Relaxed structures: MnNi2Al4

One point defect at a time was put into MnNi2Al4: Mn vacancy; Ni vacancy. The perfect cell has 28 atoms. Its lattice was held, and the atoms relaxed.

MnNi2Al4 (R-3m), spin-polarized, relaxed in r2SCAN:
{"group": "R-3m", "cell": {"a": 4.091, "c": 19.576}, "sites": [["Al", "6c", 0, 0, 0.1312], ["Al", "6c", 0, 0, 0.387], ["Mn", "3a", 0, 0, 0], ["Ni", "6c", 0, 0, 0.2557]]}

MnNi2Al4 (R-3m), spin-polarized, relaxed in r2SCAN+rVV10:
{"group": "R-3m", "cell": {"a": 4.085, "c": 19.541}, "sites": [["Al", "6c", 0, 0, 0.1312], ["Al", "6c", 0, 0, 0.387], ["Mn", "3a", 0, 0, 0], ["Ni", "6c", 0, 0, 0.2557]]}

A neutral Mn vacancy in MnNi2Al4 (R-3m), 28-atom cell, spin-polarized, relaxed in r2SCAN:
{"group": "R-3m", "cell": {"a": 8.183, "c": 19.576}, "sites": [["Al", "6c", 0, 0, 0.1271], ["Al", "6c", 0, 0, 0.3876], ["Al", "18h", 0.0059, 0.5029, 0.8694], ["Al", "18h", 0.0161, 0.5081, 0.6189], ["Mn", "9e", 0, 0.5, 0], ["Ni", "6c", 0, 0, 0.2587], ["Ni", "18h", 0.0051, 0.5025, 0.2532]]}

A neutral Mn vacancy in MnNi2Al4 (R-3m), 28-atom cell, spin-polarized, relaxed in PBEsol:
{"group": "R-3m", "cell": {"a": 8.084, "c": 19.5}, "sites": [["Al", "6c", 0, 0, 0.1273], ["Al", "6c", 0, 0, 0.3839], ["Al", "18h", 0.0064, 0.5032, 0.8715], ["Al", "18h", 0.0107, 0.5053, 0.6206], ["Mn", "9e", 0, 0.5, 0], ["Ni", "6c", 0, 0, 0.2576], ["Ni", "18h", 0.0039, 0.502, 0.2523]]}

A neutral Mn vacancy in MnNi2Al4 (R-3m), 28-atom cell, spin-polarized, relaxed in r2SCAN+rVV10:
{"group": "R-3m", "cell": {"a": 8.169, "c": 19.541}, "sites": [["Al", "6c", 0, 0, 0.1271], ["Al", "6c", 0, 0, 0.3877], ["Al", "18h", 0.0059, 0.503, 0.8694], ["Al", "18h", 0.0161, 0.5081, 0.6188], ["Mn", "9e", 0, 0.5, 0], ["Ni", "6c", 0, 0, 0.2588], ["Ni", "18h", 0.0052, 0.5026, 0.2533]]}

A neutral Ni vacancy in MnNi2Al4 (R-3m), 28-atom cell, spin-polarized, relaxed in r2SCAN:
{"group": "R3m", "cell": {"a": 8.183, "c": 19.576}, "sites": [["Al", "3a", 0, 0, 0.1319], ["Al", "3a", 0, 0, 0.3842], ["Al", "3a", 0, 0, 0.615], ["Al", "3a", 0, 0, 0.8695], ["Al", "9b", 0.0002, 0.5001, 0.3867], ["Al", "9b", 0.1677, 0.3353, 0.4641], ["Al", "9b", 0.1702, 0.3404, 0.2025], ["Al", "9b", 0.1731, 0.3462, 0.9463], ["Mn", "3a", 0, 0, 0.9989], ["Mn", "9b", 0.1688, 0.3376, 0.3341], ["Ni", "3a", 0, 0, 0.7461], ["Ni", "9b", 0.167, 0.334, 0.0773], ["Ni", "9b", 0.1676, 0.3353, 0.589]]}

A neutral Ni vacancy in MnNi2Al4 (R-3m), 28-atom cell, spin-polarized, relaxed in PBEsol:
{"group": "R3m", "cell": {"a": 8.084, "c": 19.5}, "sites": [["Al", "3a", 0, 0, 0.1281], ["Al", "3a", 0, 0, 0.3784], ["Al", "3a", 0, 0, 0.6196], ["Al", "3a", 0, 0, 0.8711], ["Al", "9b", 0.0009, 0.5005, 0.3823], ["Al", "9b", 0.1668, 0.3336, 0.462], ["Al", "9b", 0.1712, 0.3424, 0.2047], ["Al", "9b", 0.1732, 0.3464, 0.9512], ["Mn", "3a", 0, 0, 0.9981], ["Mn", "9b", 0.1681, 0.3361, 0.3338], ["Ni", "3a", 0, 0, 0.7473], ["Ni", "9b", 0.001, 0.5005, 0.7459], ["Ni", "9b", 0.1679, 0.3358, 0.5878]]}

A neutral Ni vacancy in MnNi2Al4 (R-3m), 28-atom cell, spin-polarized, relaxed in r2SCAN+rVV10:
{"group": "R3m", "cell": {"a": 8.169, "c": 19.541}, "sites": [["Al", "3a", 0, 0, 0.1321], ["Al", "3a", 0, 0, 0.384], ["Al", "3a", 0, 0, 0.6148], ["Al", "3a", 0, 0, 0.8695], ["Al", "9b", 0.0001, 0.5, 0.3869], ["Al", "9b", 0.1676, 0.3351, 0.4642], ["Al", "9b", 0.1702, 0.3404, 0.2025], ["Al", "9b", 0.1736, 0.3472, 0.9461], ["Mn", "3a", 0, 0, 0.9988], ["Mn", "9b", 0.169, 0.3381, 0.3341], ["Ni", "3a", 0, 0, 0.746], ["Ni", "9b", 0.1671, 0.3341, 0.0772], ["Ni", "9b", 0.1677, 0.3354, 0.5892]]}
